Relaxed structures: AuBr

Biaxial strain was applied to AuBr in the (001) plane. Positive strain is tensile. The atoms and the rest of the lattice relaxed, so that the only stress is the imposed one.

AuBr (P42/ncm), relaxed in PBE+D3 (SIESTA):
{"group": "P4_2/ncm", "origin": 2, "cell": {"a": 4.15, "c": 12.197}, "sites": [["Au", "4c", 0, 0, 0.5], ["Br", "4e", 0.25, 0.25, 0.3321]]}

AuBr (P42/ncm), -2.4% biaxial strain in the (001) plane, relaxed in PBE+D3(BJ) (VASP):
{"group": "P4_2/ncm", "origin": 2, "cell": {"a": 4.104, "c": 12.718}, "sites": [["Au", "4c", 0, 0, 0.5], ["Br", "4e", 0.25, 0.25, 0.34]]}

AuBr (P42/ncm), -2.4% biaxial strain in the (001) plane, relaxed in r2SCAN+D3(BJ) (VASP):
{"group": "P4_2/ncm", "origin": 2, "cell": {"a": 4.095, "c": 12.865}, "sites": [["Au", "4c", 0, 0, 0.5], ["Br", "4e", 0.25, 0.25, 0.3428]]}

AuBr (P42/ncm), -2.4% biaxial strain in the (001) plane, relaxed in PBE+D3 (SIESTA):
{"group": "P4_2/ncm", "origin": 2, "cell": {"a": 4.05, "c": 12.606}, "sites": [["Au", "4c", 0, 0, 0.5], ["Br", "4e", 0.25, 0.25, 0.3342]]}

AuBr (P42/ncm), -1.2% biaxial strain in the (001) plane, relaxed in PBE+D3(BJ) (VASP):
{"group": "P4_2/ncm", "origin": 2, "cell": {"a": 4.155, "c": 12.534}, "sites": [["Au", "4c", 0, 0, 0.5], ["Br", "4e", 0.25, 0.25, 0.3394]]}

AuBr (P42/ncm), -1.2% biaxial strain in the (001) plane, relaxed in r2SCAN+D3(BJ) (VASP):
{"group": "P4_2/ncm", "origin": 2, "cell": {"a": 4.145, "c": 12.679}, "sites": [["Au", "4c", 0, 0, 0.5], ["Br", "4e", 0.25, 0.25, 0.3422]]}

AuBr (P42/ncm), -1.2% biaxial strain in the (001) plane, relaxed in PBE+D3 (SIESTA):
{"group": "P4_2/ncm", "origin": 2, "cell": {"a": 4.1, "c": 12.405}, "sites": [["Au", "4c", 0, 0, 0.5], ["Br", "4e", 0.25, 0.25, 0.3332]]}

AuBr (P42/ncm), +1.2% biaxial strain in the (001) plane, relaxed in PBE+D3(BJ) (VASP):
{"group": "P4_2/ncm", "origin": 2, "cell": {"a": 4.256, "c": 12.149}, "sites": [["Au", "4c", 0, 0, 0.5], ["Br", "4e", 0.25, 0.25, 0.3379]]}

AuBr (P42/ncm), +1.2% biaxial strain in the (001) plane, relaxed in r2SCAN+D3(BJ) (VASP):
{"group": "P4_2/ncm", "origin": 2, "cell": {"a": 4.246, "c": 12.297}, "sites": [["Au", "4c", 0, 0, 0.5], ["Br", "4e", 0.25, 0.25, 0.3408]]}

AuBr (P42/ncm), +1.2% biaxial strain in the (001) plane, relaxed in PBE+D3 (SIESTA):
{"group": "P4_2/ncm", "origin": 2, "cell": {"a": 4.199, "c": 11.985}, "sites": [["Au", "4c", 0, 0, 0.5], ["Br", "4e", 0.25, 0.25, 0.3309]]}

AuBr (P42/ncm), +2.4% biaxial strain in the (001) plane, relaxed in PBE+D3(BJ) (VASP):
{"group": "P4_2/ncm", "origin": 2, "cell": {"a": 4.306, "c": 11.957}, "sites": [["Au", "4c", 0, 0, 0.5], ["Br", "4e", 0.25, 0.25, 0.3371]]}

AuBr (P42/ncm), +2.4% biaxial strain in the (001) plane, relaxed in r2SCAN+D3(BJ) (VASP):
{"group": "P4_2/ncm", "origin": 2, "cell": {"a": 4.296, "c": 12.099}, "sites": [["Au", "4c", 0, 0, 0.5], ["Br", "4e", 0.25, 0.25, 0.34]]}

AuBr (P42/ncm), +2.4% biaxial strain in the (001) plane, relaxed in PBE+D3 (SIESTA):
{"group": "P4_2/ncm", "origin": 2, "cell": {"a": 4.249, "c": 11.768}, "sites": [["Au", "4c", 0, 0, 0.5], ["Br", "4e", 0.25, 0.25, 0.3296]]}

AuBr (P42/ncm), +2.4% biaxial strain in the (001) plane, other dimensions held, relaxed in PBE+D3(BJ) (VASP):
{"group": "P4_2/ncm", "origin": 2, "cell": {"a": 4.306, "c": 12.351}, "sites": [["Au", "4c", 0, 0, 0.5], ["Br", "4e", 0.25, 0.25, 0.3418]]}

AuBr (P42/ncm), +2.4% biaxial strain in the (001) plane, other dimensions held, relaxed in r2SCAN+D3(BJ) (VASP):
{"group": "P4_2/ncm", "origin": 2, "cell": {"a": 4.296, "c": 12.488}, "sites": [["Au", "4c", 0, 0, 0.5], ["Br", "4e", 0.25, 0.25, 0.3445]]}

AuBr (P42/ncm), +2.4% biaxial strain in the (001) plane, other dimensions held, relaxed in PBE+D3 (SIESTA):
{"group": "P4_2/ncm", "origin": 2, "cell": {"a": 4.249, "c": 12.197}, "sites": [["Au", "4c", 0, 0, 0.5], ["Br", "4e", 0.25, 0.25, 0.3346]]}
